Relaxed structures: Co3Si

In Co3Si, one Co atom in 18 was replaced by Ti, Nb or W. All runs used one cell of 24 atoms, in which the atoms and the lattice relaxed.

Ti substituting for Co in Co3Si (P63/mmc), 1 in 18, relaxed in r2SCAN:
24
Lattice="4.9623 0 3.9333 -2.4896 4.2403 3.9439 -2.4896 -4.2403 3.9439" pbc="T T T"
Co -1.27 -0.752 2.939
Co 1.265 -0.745 2.917
Co 0.003 1.365 2.978
Co -1.258 -3.456 4.925
Si 2.589 -1.409 4.885
Ti -0.007 -1.288 4.925
Co -1.294 0.733 4.91
Co 1.279 0.733 4.941
Co 3.745 0.732 4.927
Si -0.007 2.826 4.925
Co -2.506 2.866 4.917
Si -2.603 -1.409 4.966
Si -2.501 1.338 6.817
Co 2.474 -2.847 6.892
Co 1.256 -0.752 6.912
Co -3.737 -0.717 6.925
Co -1.279 -0.745 6.934
Co -0.017 1.365 6.873
Si 2.474 1.402 6.892
Co 1.234 3.523 6.869
Si -0.003 -2.903 6.978
Co 0.003 -1.374 8.878
Co 1.203 0.732 8.857
Co -1.246 0.784 8.87

Ti substituting for Co in Co3Si (P63/mmc), 1 in 18, relaxed in PBEsol:
24
Lattice="4.9539 0 3.9269 -2.4852 4.2382 3.9372 -2.4852 -4.2382 3.9372" pbc="T T T"
Co -1.266 -0.752 2.935
Co 1.26 -0.743 2.915
Co 0.004 1.363 2.976
Co -1.255 -3.455 4.918
Si 2.583 -1.41 4.878
Ti -0.007 -1.293 4.917
Co -1.292 0.728 4.901
Co 1.279 0.728 4.934
Co 3.738 0.728 4.922
Si -0.007 2.822 4.917
Co -2.499 2.865 4.909
Si -2.597 -1.41 4.956
Si -2.496 1.344 6.805
Co 2.47 -2.846 6.881
Co 1.253 -0.752 6.899
Co -3.729 -0.713 6.912
Co -1.274 -0.743 6.92
Co -0.017 1.363 6.858
Si 2.47 1.407 6.881
Co 1.23 3.525 6.86
Si -0.003 -2.894 6.966
Co 1.202 0.728 8.839
Co 0 -1.374 8.863
Co -1.244 0.783 8.853

Ti substituting for Co in Co3Si (P63/mmc), 1 in 18, relaxed in r2SCAN+rVV10:
24
Lattice="4.9503 0 3.9241 -2.4838 4.2298 3.9349 -2.4838 -4.2298 3.9349" pbc="T T T"
Co -1.267 -0.75 2.933
Co 1.261 -0.743 2.911
Co 0.002 1.361 2.972
Co -1.256 -3.449 4.914
Si 2.582 -1.405 4.875
Ti -0.007 -1.286 4.914
Co -1.29 0.731 4.899
Co 1.276 0.731 4.929
Co 3.736 0.729 4.916
Si -0.007 2.821 4.914
Co -2.499 2.859 4.906
Si -2.597 -1.405 4.954
Si -2.496 1.335 6.802
Co 2.468 -2.84 6.876
Co -3.729 -0.715 6.909
Co -1.275 -0.743 6.917
Co 1.253 -0.75 6.896
Co -0.017 1.361 6.856
Si 2.468 1.399 6.876
Co 1.231 3.515 6.854
Si -0.002 -2.895 6.961
Co 1.2 0.729 8.836
Co -1.243 0.781 8.849
Co 0.001 -1.371 8.858

Ti substituting for Co in Co3Si (P63/mmc), 1 in 18, relaxed in HSE06:
24
Lattice="4.9462 0 3.9155 -2.4823 4.2184 3.927 -2.4823 -4.2184 3.927" pbc="T T T"
Co 1.257 -0.757 2.903
Co -1.266 -0.747 2.934
Co -0.001 1.349 2.955
Co -1.261 -3.425 4.905
Si -2.608 -1.396 4.94
Si 2.593 -1.396 4.868
Ti -0.008 -1.255 4.904
Co -1.277 0.738 4.896
Co 1.261 0.738 4.912
Co 3.724 0.743 4.891
Si -0.008 2.829 4.904
Co -2.515 2.861 4.894
Si -2.497 1.303 6.794
Co 1.231 3.49 6.832
Si -0.001 -2.915 6.941
Co 2.465 -2.839 6.862
Co -1.272 -0.757 6.905
Co -3.728 -0.728 6.903
Co 1.25 -0.747 6.874
Co -0.014 1.349 6.853
Si 2.465 1.384 6.862
Co 0.017 -1.358 8.841
Co 1.207 0.743 8.833
Co -1.237 0.794 8.83

Ti substituting for Co in Co3Si (P63/mmc), 1 in 18, relaxed in HISS:
24
Lattice="4.948 0 3.9017 -2.476 4.1805 3.9041 -2.476 -4.1805 3.9041" pbc="T T T"
Co 1.237 -0.79 2.885
Co -1.28 -0.686 2.928
Co -0.009 1.315 2.902
Si 2.603 -1.383 4.83
Co 3.723 0.725 4.825
Co -2.541 2.828 4.849
Co -1.253 -3.398 4.856
Si -2.607 -1.383 4.928
Ti -0.002 -1.202 4.879
Co -1.308 0.738 4.902
Co 1.305 0.738 4.856
Si -0.002 2.818 4.879
Co 2.472 -2.786 6.83
Co 1.277 -0.686 6.831
Si -2.486 1.276 6.791
Si 2.472 1.373 6.83
Co 1.241 3.453 6.778
Si 0.007 -2.905 6.872
Co -1.241 -0.79 6.874
Co -3.72 -0.728 6.884
Co 0.005 1.315 6.856
Co 0.062 -1.352 8.813
Co 1.222 0.725 8.835
Co -1.227 0.782 8.806

Nb substituting for Co in Co3Si (P63/mmc), 1 in 18, relaxed in r2SCAN:
24
Lattice="4.9754 0 3.9514 -2.4969 4.2672 3.9628 -2.4969 -4.2672 3.9628" pbc="T T T"
Co -1.284 -0.743 2.939
Co 1.283 -0.732 2.922
Co 0.016 1.384 2.985
Co -1.265 -3.498 4.94
Si 2.629 -1.427 4.899
Nb -0.008 -1.313 4.949
Co -1.306 0.757 4.92
Si -0.008 2.837 4.949
Co -2.511 2.885 4.946
Si -2.645 -1.427 4.998
Co 3.762 0.733 4.957
Co 1.29 0.757 4.977
Si -2.518 1.322 6.815
Co 2.48 -2.857 6.924
Co -0.031 1.384 6.913
Si 2.48 1.42 6.924
Co 1.245 3.542 6.903
Si 0.006 -2.945 7.045
Co -3.758 -0.725 6.958
Co -1.298 -0.732 6.975
Co 1.268 -0.743 6.958
Co -0.001 -1.382 8.914
Co 1.198 0.733 8.892
Co -1.247 0.77 8.921

Nb substituting for Co in Co3Si (P63/mmc), 1 in 18, relaxed in PBEsol:
24
Lattice="4.966 0 3.9437 -2.4931 4.2651 3.9563 -2.4931 -4.2651 3.9563" pbc="T T T"
Co -1.28 -0.742 2.935
Co 1.278 -0.731 2.919
Co 0.016 1.383 2.983
Co -1.264 -3.496 4.934
Si 2.622 -1.428 4.891
Nb -0.008 -1.318 4.94
Co 3.754 0.729 4.95
Co -1.305 0.75 4.91
Si -0.008 2.832 4.94
Co -2.504 2.883 4.937
Si -2.639 -1.428 4.989
Co 1.289 0.75 4.97
Si -2.513 1.329 6.805
Co 2.475 -2.855 6.912
Co -3.75 -0.719 6.945
Co 1.263 -0.742 6.946
Co -0.033 1.383 6.897
Si 2.475 1.424 6.912
Co 1.24 3.546 6.892
Si 0.003 -2.936 7.032
Co -1.295 -0.731 6.962
Co -0.006 -1.382 8.9
Co 1.195 0.729 8.874
Co -1.245 0.77 8.903

Nb substituting for Co in Co3Si (P63/mmc), 1 in 18, relaxed in r2SCAN+rVV10:
24
Lattice="4.9648 0 3.9419 -2.4918 4.2556 3.9537 -2.4918 -4.2556 3.9537" pbc="T T T"
Co -1.281 -0.741 2.933
Co 1.279 -0.732 2.915
Co 0.015 1.379 2.978
Co -1.263 -3.488 4.929
Si 2.623 -1.422 4.888
Nb -0.008 -1.308 4.937
Co 3.754 0.731 4.945
Co -1.303 0.755 4.909
Si -0.008 2.831 4.937
Co -2.506 2.878 4.935
Si -2.639 -1.422 4.987
Co 1.288 0.755 4.965
Si -2.513 1.319 6.801
Co 2.475 -2.85 6.908
Co -3.751 -0.723 6.942
Co 1.265 -0.741 6.942
Co -0.031 1.379 6.896
Si 2.475 1.416 6.908
Co 1.243 3.533 6.886
Si 0.005 -2.937 7.027
Co -1.295 -0.732 6.959
Co -0.002 -1.377 8.893
Co 1.195 0.731 8.871
Co -1.244 0.768 8.899

Nb substituting for Co in Co3Si (P63/mmc), 1 in 18, relaxed in HSE06:
24
Lattice="4.9596 0 3.933 -2.4845 4.2521 3.9388 -2.4845 -4.2521 3.9388" pbc="T T T"
Co -1.273 -0.737 2.935
Co 1.278 -0.737 2.912
Co 0.026 1.379 2.955
Co -1.258 -3.485 4.91
Si 2.636 -1.418 4.883
Nb -0.004 -1.29 4.921
Co 3.744 0.746 4.921
Co -1.28 0.772 4.898
Co 1.273 0.772 4.944
Co -2.513 2.883 4.922
Si -0.004 2.851 4.921
Si -2.644 -1.418 4.959
Si -2.511 1.282 6.782
Co 2.476 -2.852 6.888
Co -3.744 -0.741 6.917
Co -1.286 -0.737 6.931
Co 1.265 -0.737 6.907
Co -0.034 1.379 6.887
Si 2.476 1.403 6.888
Co 1.251 3.511 6.864
Si 0.018 -2.97 6.999
Co 0.021 -1.369 8.859
Co 1.207 0.746 8.854
Co -1.234 0.767 8.871

Nb substituting for Co in Co3Si (P63/mmc), 1 in 18, relaxed in HISS:
24
Lattice="4.9485 0 3.9107 -2.4857 4.2142 3.9249 -2.4857 -4.2142 3.9249" pbc="T T T"
Co 1.244 -0.762 2.896
Co -1.292 -0.663 2.927
Co 0.018 1.352 2.908
Si 2.637 -1.398 4.844
Co 3.735 0.727 4.842
Co -1.266 -3.461 4.866
Nb -0.009 -1.252 4.9
Co -1.317 0.764 4.905
Co 1.298 0.764 4.896
Co -2.545 2.843 4.891
Si -0.009 2.846 4.9
Si -2.656 -1.398 4.957
Si -2.505 1.243 6.786
Co 1.248 3.473 6.812
Si 0 -2.971 6.939
Co 2.465 -2.791 6.856
Co -1.263 -0.762 6.905
Co -3.752 -0.741 6.913
Co 1.273 -0.663 6.873
Co -0.037 1.352 6.892
Si 2.465 1.392 6.856
Co 0.04 -1.371 8.834
Co 1.194 0.727 8.87
Co -1.239 0.753 8.859

W substituting for Co in Co3Si (P63/mmc), 1 in 18, relaxed in r2SCAN:
24
Lattice="4.9536 0 3.9456 -2.4825 4.2665 3.9527 -2.4825 -4.2665 3.9527" pbc="T T T"
Co 1.259 -0.732 2.939
Co -1.267 -0.746 2.954
Co 0.009 1.394 2.977
Co -1.248 -3.49 4.933
Si 2.6 -1.431 4.9
W -0.005 -1.334 4.938
Co -1.282 0.748 4.914
Si -0.005 2.842 4.938
Co -2.492 2.882 4.935
Si -2.609 -1.431 4.975
Co 1.272 0.748 4.962
Co 3.74 0.727 4.952
Si -2.498 1.333 6.802
Co 2.472 -2.863 6.911
Co -3.73 -0.717 6.937
Co -1.269 -0.732 6.937
Co 1.257 -0.746 6.922
Co -0.019 1.394 6.899
Si 2.472 1.422 6.911
Co 1.238 3.549 6.892
Si 0.006 -2.934 7.026
Co 0 -1.384 8.893
Co 1.204 0.727 8.87
Co -1.244 0.776 8.896

W substituting for Co in Co3Si (P63/mmc), 1 in 18, relaxed in PBEsol:
24
Lattice="4.9491 0 3.9386 -2.4815 4.2629 3.9472 -2.4815 -4.2629 3.9472" pbc="T T T"
Co -1.265 -0.747 2.95
Co 1.256 -0.734 2.935
Co 0.008 1.391 2.975
Co -1.25 -3.485 4.929
Si 2.597 -1.43 4.892
W -0.006 -1.335 4.93
Co -1.283 0.745 4.906
Co 3.735 0.723 4.945
Si -0.006 2.837 4.93
Co -2.489 2.881 4.927
Si -2.608 -1.43 4.968
Co 1.272 0.745 4.955
Si -2.497 1.336 6.793
Co 2.469 -2.861 6.9
Co -3.726 -0.713 6.928
Co -1.267 -0.734 6.926
Co 1.254 -0.747 6.911
Co -0.02 1.391 6.886
Si 2.469 1.425 6.9
Co 1.233 3.55 6.881
Si 0.004 -2.927 7.015
Co -0.004 -1.382 8.882
Co 1.203 0.723 8.854
Co -1.243 0.778 8.88

W substituting for Co in Co3Si (P63/mmc), 1 in 18, relaxed in r2SCAN+rVV10:
24
Lattice="4.9412 0 3.9365 -2.4767 4.2561 3.9441 -2.4767 -4.2561 3.9441" pbc="T T T"
Co -1.264 -0.743 2.947
Co 1.256 -0.731 2.932
Co 0.01 1.39 2.971
Co -1.246 -3.483 4.923
Si 2.594 -1.427 4.889
W -0.005 -1.332 4.927
Co -1.279 0.746 4.903
Co 3.732 0.724 4.941
Si -0.005 2.836 4.927
Co -2.485 2.875 4.925
Si -2.604 -1.427 4.964
Co 1.269 0.746 4.951
Si -2.492 1.33 6.788
Co 2.466 -2.855 6.895
Co -3.722 -0.715 6.922
Co -1.266 -0.731 6.922
Co 1.254 -0.743 6.907
Co -0.02 1.39 6.883
Si 2.466 1.419 6.895
Co 1.235 3.541 6.876
Si 0.006 -2.927 7.01
Co 1.2 0.724 8.85
Co -0.002 -1.381 8.873
Co -1.241 0.773 8.875

W substituting for Co in Co3Si (P63/mmc), 1 in 18, relaxed in HSE06:
24
Lattice="4.9256 0 3.9301 -2.4645 4.2594 3.9322 -2.4645 -4.2594 3.9322" pbc="T T T"
Co 1.261 -0.72 2.941
Co -1.249 -0.742 2.954
Co 0.034 1.406 2.961
Co -1.236 -3.504 4.905
Si -2.604 -1.418 4.938
Si 2.602 -1.418 4.891
W -0.001 -1.346 4.914
Co 3.728 0.742 4.934
Co -1.243 0.765 4.884
Co 1.24 0.765 4.945
Co -2.476 2.876 4.932
Si -0.001 2.871 4.914
Si -2.492 1.291 6.761
Co 2.461 -2.855 6.879
Co -3.711 -0.737 6.895
Co -1.264 -0.72 6.887
Co 1.247 -0.742 6.875
Co -0.037 1.406 6.867
Si 2.461 1.412 6.879
Co 1.244 3.523 6.866
Si 0.025 -2.968 7
Co 0.009 -1.383 8.829
Co 1.195 0.742 8.825
Co -1.231 0.755 8.856

W substituting for Co in Co3Si (P63/mmc), 1 in 18, relaxed in HISS:
24
Lattice="4.8791 0 3.9151 -2.4529 4.2331 3.9318 -2.4529 -4.2331 3.9318" pbc="T T T"
Co 1.259 -0.7 2.95
Co -1.234 -0.74 2.964
Co 0.04 1.407 2.994
Co -1.242 -3.482 4.924
Si -2.607 -1.407 4.937
W -0.011 -1.376 4.908
Si 2.585 -1.407 4.878
Co -1.245 0.743 4.863
Co 3.68 0.743 4.948
Co -2.465 2.843 4.946
Si -0.011 2.879 4.908
Co 1.223 0.743 4.953
Si -2.5 1.27 6.739
Co -0.062 1.407 6.822
Co 1.223 3.511 6.844
Co 2.428 -2.829 6.865
Co -3.698 -0.722 6.903
Co -1.281 -0.7 6.866
Co 1.212 -0.74 6.851
Si 2.428 1.413 6.865
Si 0.025 -2.963 7.008
Co -0.01 -1.39 8.801
Co 1.177 0.743 8.783
Co -1.233 0.751 8.823
